Relaxed structures: GeSi2O6

Biaxial strain was applied to GeSi2O6 in the (001) plane. Positive strain is tensile. Indices refer to the conventional cell of the ordered crystal (C2). On the hexagonal axes of the simpler crystal in which Si and Ge aren't told apart, (001) is of the type {0001}. The atoms and the rest of the lattice relaxed, so that the only stress is the imposed one.

GeSi2O6 (C2), -2.4% biaxial strain in the (001) plane, relaxed in PBEsol (ABINIT):
{"group": "C2", "cell": {"a": 8.451, "b": 4.801, "c": 5.549, "beta": 90.43}, "sites": [["Ge", "2a", 0, 0.54, 0], ["O", "4c", 0.0572, 0.3344, 0.7571], ["O", "4c", 0.1502, 0.7533, 0.1099], ["O", "4c", 0.2096, 0.9134, 0.5634], ["Si", "4c", 0.2281, 0.2288, 0.6623]]}

GeSi2O6 (C2), -1.2% biaxial strain in the (001) plane, relaxed in PBEsol (ABINIT):
{"group": "C2", "cell": {"a": 8.555, "b": 4.86, "c": 5.526, "beta": 90.54}, "sites": [["Ge", "2a", 0, 0.5373, 0], ["O", "4c", 0.0604, 0.3328, 0.7595], ["O", "4c", 0.1483, 0.7484, 0.1109], ["O", "4c", 0.2108, 0.9199, 0.5601], ["Si", "4c", 0.2291, 0.2302, 0.6627]]}

GeSi2O6 (C2), +1.2% biaxial strain in the (001) plane, relaxed in PBEsol (ABINIT):
{"group": "C2", "cell": {"a": 8.763, "b": 4.978, "c": 5.481, "beta": 90.75}, "sites": [["Ge", "2a", 0, 0.5311, 0], ["O", "4c", 0.0668, 0.3283, 0.7655], ["O", "4c", 0.1441, 0.7384, 0.1135], ["O", "4c", 0.2129, 0.9342, 0.5515], ["Si", "4c", 0.2315, 0.2335, 0.6634]]}

GeSi2O6 (C2), +2.4% biaxial strain in the (001) plane, relaxed in PBEsol (ABINIT):
{"group": "C2", "cell": {"a": 8.866, "b": 5.037, "c": 5.459, "beta": 90.84}, "sites": [["Ge", "2a", 0, 0.5276, 0], ["O", "4c", 0.0701, 0.3255, 0.7692], ["O", "4c", 0.1418, 0.7334, 0.1155], ["O", "4c", 0.2139, 0.9418, 0.5464], ["Si", "4c", 0.2328, 0.2354, 0.6638]]}

GeSi2O6 (C2), +2.4% biaxial strain in the (001) plane, other dimensions held, relaxed in PBEsol (ABINIT):
{"group": "C2", "cell": {"a": 8.866, "b": 5.037, "c": 5.501, "beta": 90.58}, "sites": [["Ge", "2a", 0, 0.5272, 0], ["O", "4c", 0.0716, 0.3254, 0.7714], ["O", "4c", 0.1404, 0.7326, 0.1189], ["O", "4c", 0.214, 0.9429, 0.5455], ["Si", "4c", 0.2337, 0.2356, 0.6636]]}
